Relaxed structures: Ca3InN3

One point defect at a time was put into Ca3InN3: Ca vacancy; In vacancy; H interstitial. The perfect cell has 28 atoms. Its lattice was held, and the atoms relaxed.

Ca3InN3 (P63/m), relaxed in r2SCAN:
{"group": "P6_3/m", "cell": {"a": 7.42, "c": 5.046}, "sites": [["Ca", "6h", 0.0652, 0.7256, 0.25], ["In", "2d", "1/3", "2/3", 0.75], ["N", "6h", 0.0663, 0.6974, 0.75]]}

Ca3InN3 (P63/m), relaxed in PBEsol:
{"group": "P6_3/m", "cell": {"a": 7.366, "c": 5.006}, "sites": [["Ca", "6h", 0.0653, 0.3399, 0.25], ["In", "2d", "1/3", "2/3", 0.75], ["N", "6h", 0.0645, 0.3678, 0.75]]}

Ca3InN3 (P63/m), relaxed in r2SCAN+D4:
{"group": "P6_3/m", "cell": {"a": 7.398, "c": 5.032}, "sites": [["Ca", "6h", 0.0651, 0.3396, 0.25], ["In", "2d", "1/3", "2/3", 0.75], ["N", "6h", 0.0656, 0.3687, 0.75]]}

A neutral Ca vacancy in Ca3InN3 (P63/m), 28-atom cell, spin-polarized, relaxed in r2SCAN:
27
Lattice="7.4196 0 0 -3.7098 6.4256 0 0 0 10.0923" pbc="T T T"
N 4.779 3.994 1.199
N 4.986 0.395 1.281
N 1.685 1.992 1.35
Ca -0.733 2.222 1.297
Ca 2.405 4.703 1.308
Ca -1.327 5.982 1.343
In 3.783 2.122 1.399
Ca 5.09 0.13 3.785
N -1.132 2.416 3.785
Ca 1.374 2.413 3.785
In 4.856 4.147 3.785
N 2.653 4.458 3.785
N -1.127 5.83 3.785
N 1.685 1.992 6.219
In 3.783 2.122 6.17
Ca -1.327 5.982 6.226
N 4.986 0.395 6.289
Ca -0.733 2.222 6.272
Ca 2.405 4.703 6.261
N 4.779 3.994 6.37
Ca 5.227 0.425 8.831
Ca 1.613 1.747 8.831
N -0.76 2.369 8.831
Ca 4.634 4.196 8.831
In 0.141 4.288 8.831
N 2.24 4.48 8.831
N -1.096 6.001 8.831

A neutral Ca vacancy in Ca3InN3 (P63/m), 28-atom cell, spin-polarized, relaxed in r2SCAN+D4:
27
Lattice="7.3976 0 0 -3.6988 6.4065 0 0 0 10.0631" pbc="T T T"
N 4.769 3.985 1.197
N 4.97 0.389 1.277
N 1.678 1.988 1.342
Ca -0.728 2.215 1.294
Ca 2.395 4.687 1.305
Ca -1.323 5.967 1.335
In 3.774 2.116 1.399
Ca 5.074 0.129 3.774
N -1.128 2.406 3.774
Ca 1.373 2.39 3.774
In 4.846 4.14 3.774
N 2.644 4.437 3.774
N -1.13 5.833 3.774
In 3.774 2.116 6.148
N 1.678 1.988 6.205
Ca 2.395 4.687 6.242
Ca -1.323 5.967 6.213
N 4.97 0.389 6.271
Ca -0.728 2.215 6.253
N 4.769 3.985 6.35
Ca 5.213 0.423 8.805
Ca 1.609 1.745 8.805
N -0.763 2.361 8.805
Ca 4.62 4.183 8.805
In 0.139 4.276 8.805
N 2.236 4.463 8.805
N -1.095 5.987 8.805

A neutral In vacancy in Ca3InN3 (P63/m), 28-atom cell, spin-polarized, relaxed in r2SCAN:
{"group": "P-6", "cell": {"a": 7.42, "c": 10.092}, "sites": [["Ca", "3j", 0.015, 0.6528, 0], ["Ca", "3k", 0.0094, 0.6107, 0.5], ["Ca", "6l", 0.328, 0.0567, 0.2481], ["In", "1b", 0, 0, 0.5], ["In", "2h", "1/3", "2/3", 0.2404], ["N", "3j", 0.3203, 0.0173, 0], ["N", "3k", 0.2984, 0.0302, 0.5], ["N", "6l", 0.0387, 0.6453, 0.2499]]}

A neutral In vacancy in Ca3InN3 (P63/m), 28-atom cell, spin-polarized, relaxed in PBEsol:
{"group": "P-6", "cell": {"a": 7.366, "c": 10.013}, "sites": [["Ca", "3j", 0.0104, 0.654, 0], ["Ca", "3k", 0.0113, 0.6114, 0.5], ["Ca", "6l", 0.3274, 0.0555, 0.247], ["In", "1b", 0, 0, 0.5], ["In", "2h", "1/3", "2/3", 0.2325], ["N", "3j", 0.3226, 0.01, 0], ["N", "3k", 0.2996, 0.03, 0.5], ["N", "6l", 0.0379, 0.6468, 0.2505]]}

A neutral In vacancy in Ca3InN3 (P63/m), 28-atom cell, spin-polarized, relaxed in r2SCAN+D4:
{"group": "P-6", "cell": {"a": 7.398, "c": 10.063}, "sites": [["Ca", "3j", 0.0142, 0.6526, 0], ["Ca", "3k", 0.0095, 0.6107, 0.5], ["Ca", "6l", 0.3278, 0.0565, 0.2481], ["In", "1b", 0, 0, 0.5], ["In", "2h", "1/3", "2/3", 0.2396], ["N", "3j", 0.3203, 0.0162, 0], ["N", "3k", 0.2987, 0.0298, 0.5], ["N", "6l", 0.0384, 0.6456, 0.2499]]}

A neutral H interstitial in Ca3InN3 (P63/m), 28-atom cell, spin-polarized, relaxed in r2SCAN:
29
Lattice="7.4196 0 0 -3.7098 6.4256 0 0 0 10.0923" pbc="T T T"
N 4.925 0.428 1.262
Ca -0.592 1.937 1.262
N 1.716 1.961 1.262
In 3.785 2.158 1.262
H -2 3.989 1.258
N 4.408 4.192 1.261
Ca 2.08 4.613 1.261
Ca -1.332 6.109 1.262
In -0.081 4.255 3.572
Ca 5.089 0.395 3.813
Ca 1.511 1.795 3.83
N -0.91 2.317 3.753
N 2.032 4.462 3.792
N -1.258 6.014 3.783
Ca 4.389 4.348 3.867
N 4.889 0.441 6.308
N 1.597 1.941 6.308
Ca -0.793 2.187 6.308
In 3.693 2.166 6.308
N 4.517 4.097 6.308
Ca 2.078 4.626 6.308
Ca -1.4 6.003 6.308
Ca 4.389 4.348 8.748
Ca 5.089 0.395 8.803
Ca 1.51 1.795 8.786
N 2.032 4.462 8.823
N -1.259 6.014 8.833
N -0.91 2.317 8.863
In -0.081 4.255 9.043

A neutral H interstitial in Ca3InN3 (P63/m), 28-atom cell, spin-polarized, relaxed in PBEsol:
29
Lattice="7.3656 0 0 -3.6828 6.3788 0 0 0 10.013" pbc="T T T"
H -1.956 3.965 1.247
N 4.88 0.404 1.252
Ca -0.584 1.896 1.252
N 1.699 1.958 1.252
In 3.769 2.152 1.252
N 4.386 4.181 1.252
Ca 2.066 4.573 1.252
Ca -1.318 6.075 1.252
In -0.087 4.22 3.544
N -0.912 2.287 3.717
Ca 5.042 0.389 3.783
Ca 1.506 1.787 3.8
Ca 4.352 4.324 3.835
N 2.021 4.423 3.761
N -1.249 5.983 3.751
N 4.854 0.427 6.258
N 1.576 1.93 6.258
Ca -0.786 2.168 6.258
In 3.667 2.154 6.258
N 4.49 4.079 6.258
Ca 2.055 4.589 6.258
Ca -1.387 5.959 6.258
Ca 5.042 0.39 8.734
Ca 1.506 1.787 8.717
Ca 4.351 4.325 8.681
N -0.912 2.287 8.799
N 2.021 4.423 8.755
N -1.249 5.983 8.765
In -0.087 4.22 8.972

A neutral H interstitial in Ca3InN3 (P63/m), 28-atom cell, spin-polarized, relaxed in r2SCAN+D4:
29
Lattice="7.3976 0 0 -3.6988 6.4065 0 0 0 10.0631" pbc="T T T"
N 4.909 0.422 1.258
Ca -0.592 1.928 1.258
N 1.708 1.958 1.258
In 3.775 2.152 1.258
H -1.986 3.979 1.26
N 4.4 4.183 1.258
Ca 2.075 4.599 1.258
Ca -1.329 6.091 1.258
In -0.081 4.243 3.559
N -0.915 2.31 3.74
Ca 5.073 0.393 3.802
Ca 1.505 1.79 3.818
N 2.029 4.445 3.781
N -1.254 6.001 3.771
Ca 4.378 4.334 3.855
N 4.875 0.435 6.289
N 1.588 1.937 6.289
Ca -0.792 2.183 6.289
In 3.681 2.16 6.289
N 4.508 4.086 6.289
Ca 2.072 4.612 6.289
Ca -1.396 5.984 6.289
Ca 4.378 4.333 8.724
Ca 5.073 0.393 8.777
Ca 1.505 1.79 8.76
N -0.914 2.31 8.838
N 2.029 4.445 8.798
N -1.253 6.001 8.807
In -0.081 4.243 9.02
